Relaxed structures: AgCl

In AgCl, a fraction x of the Cl atoms was replaced by Br. Every composition used one cell of 8 atoms with 4 of these sites, and the atoms and the lattice relaxed.

AgBr (P42/mnm), relaxed in r2SCAN:
{"group": "P4_2/mnm", "cell": {"a": 7.331, "c": 4.662}, "sites": [["Ag", "4f", 0.1705, 0.1705, 0], ["Br", "4g", 0.204, 0.796, 0]]}
